Relaxed structures: Ru2IrNi

In Ru2IrNi at 5 GPa, every Ir atom was replaced by Al, Cu, Rh or Pt. Each began in the structure of Ru2IrNi, and the atoms and the lattice relaxed at 5 GPa within its symmetry.

Ru2IrNi (P2/m), at 5 GPa, relaxed in r2SCAN (VASP):
{"group": "P2/m", "cell": {"a": 4.507, "b": 2.654, "c": 4.563, "beta": 109.01}, "sites": [["Ir", "1a", 0, 0, 0], ["Ni", "1e", 0.5, 0.5, 0], ["Ru", "1f", 0, 0.5, 0.5], ["Ru", "1g", 0.5, 0, 0.5]]}

Ru2AlNi (P2/m), at 5 GPa, relaxed in PBEsol (VASP):
{"group": "P2/m", "cell": {"a": 4.373, "b": 2.689, "c": 4.468, "beta": 107.33}, "sites": [["Al", "1a", 0, 0, 0], ["Ni", "1f", 0, 0.5, 0.5], ["Ru", "1e", 0.5, 0.5, 0], ["Ru", "1g", 0.5, 0, 0.5]]}

Ru2AlNi (P2/m), at 5 GPa, relaxed in r2SCAN (VASP):
{"group": "P2/m", "cell": {"a": 4.378, "b": 2.706, "c": 4.47, "beta": 106.86}, "sites": [["Al", "1a", 0, 0, 0], ["Ni", "1f", 0, 0.5, 0.5], ["Ru", "1e", 0.5, 0.5, 0], ["Ru", "1g", 0.5, 0, 0.5]]}

Ru2AlNi (P2/m), at 5 GPa, relaxed in LDA (SIESTA):
{"group": "P2/m", "cell": {"a": 4.347, "b": 2.671, "c": 4.441, "beta": 107.33}, "sites": [["Al", "1a", 0, 0, 0], ["Ni", "1f", 0, 0.5, 0.5], ["Ru", "1e", 0.5, 0.5, 0], ["Ru", "1g", 0.5, 0, 0.5]]}

Ru2CuNi (P2/m), at 5 GPa, relaxed in PBEsol (VASP):
{"group": "P2/m", "cell": {"a": 4.436, "b": 2.582, "c": 4.482, "beta": 109.71}, "sites": [["Cu", "1a", 0, 0, 0], ["Ni", "1f", 0, 0.5, 0.5], ["Ru", "1e", 0.5, 0.5, 0], ["Ru", "1g", 0.5, 0, 0.5]]}

Ru2CuNi (P2/m), at 5 GPa, relaxed in r2SCAN (VASP):
{"group": "P2/m", "cell": {"a": 4.459, "b": 2.592, "c": 4.497, "beta": 109.65}, "sites": [["Cu", "1a", 0, 0, 0], ["Ni", "1f", 0, 0.5, 0.5], ["Ru", "1e", 0.5, 0.5, 0], ["Ru", "1g", 0.5, 0, 0.5]]}

Ru2CuNi (P2/m), at 5 GPa, relaxed in LDA (SIESTA):
{"group": "P2/m", "cell": {"a": 4.399, "b": 2.565, "c": 4.456, "beta": 109.79}, "sites": [["Cu", "1a", 0, 0, 0], ["Ni", "1f", 0, 0.5, 0.5], ["Ru", "1e", 0.5, 0.5, 0], ["Ru", "1g", 0.5, 0, 0.5]]}

Ru2RhNi (P2/m), at 5 GPa, relaxed in PBEsol (VASP):
{"group": "P2/m", "cell": {"a": 4.492, "b": 2.625, "c": 4.516, "beta": 109.21}, "sites": [["Ni", "1e", 0.5, 0.5, 0], ["Rh", "1a", 0, 0, 0], ["Ru", "1f", 0, 0.5, 0.5], ["Ru", "1g", 0.5, 0, 0.5]]}

Ru2RhNi (P2/m), at 5 GPa, relaxed in r2SCAN (VASP):
{"group": "P2/m", "cell": {"a": 4.508, "b": 2.637, "c": 4.539, "beta": 109.18}, "sites": [["Ni", "1e", 0.5, 0.5, 0], ["Rh", "1a", 0, 0, 0], ["Ru", "1f", 0, 0.5, 0.5], ["Ru", "1g", 0.5, 0, 0.5]]}

Ru2RhNi (P2/m), at 5 GPa, relaxed in LDA (SIESTA):
{"group": "P2/m", "cell": {"a": 4.468, "b": 2.612, "c": 4.489, "beta": 109.19}, "sites": [["Ni", "1e", 0.5, 0.5, 0], ["Rh", "1a", 0, 0, 0], ["Ru", "1f", 0, 0.5, 0.5], ["Ru", "1g", 0.5, 0, 0.5]]}

Ru2PtNi (P2/m), at 5 GPa, relaxed in PBEsol (VASP):
{"group": "P2/m", "cell": {"a": 4.519, "b": 2.646, "c": 4.572, "beta": 108.91}, "sites": [["Ni", "1e", 0.5, 0.5, 0], ["Pt", "1a", 0, 0, 0], ["Ru", "1f", 0, 0.5, 0.5], ["Ru", "1g", 0.5, 0, 0.5]]}

Ru2PtNi (P2/m), at 5 GPa, relaxed in r2SCAN (VASP):
{"group": "P2/m", "cell": {"a": 4.537, "b": 2.658, "c": 4.598, "beta": 108.84}, "sites": [["Ni", "1e", 0.5, 0.5, 0], ["Pt", "1a", 0, 0, 0], ["Ru", "1f", 0, 0.5, 0.5], ["Ru", "1g", 0.5, 0, 0.5]]}

Ru2PtNi (P2/m), at 5 GPa, relaxed in LDA (SIESTA):
{"group": "P2/m", "cell": {"a": 4.492, "b": 2.634, "c": 4.544, "beta": 108.91}, "sites": [["Ni", "1e", 0.5, 0.5, 0], ["Pt", "1a", 0, 0, 0], ["Ru", "1f", 0, 0.5, 0.5], ["Ru", "1g", 0.5, 0, 0.5]]}
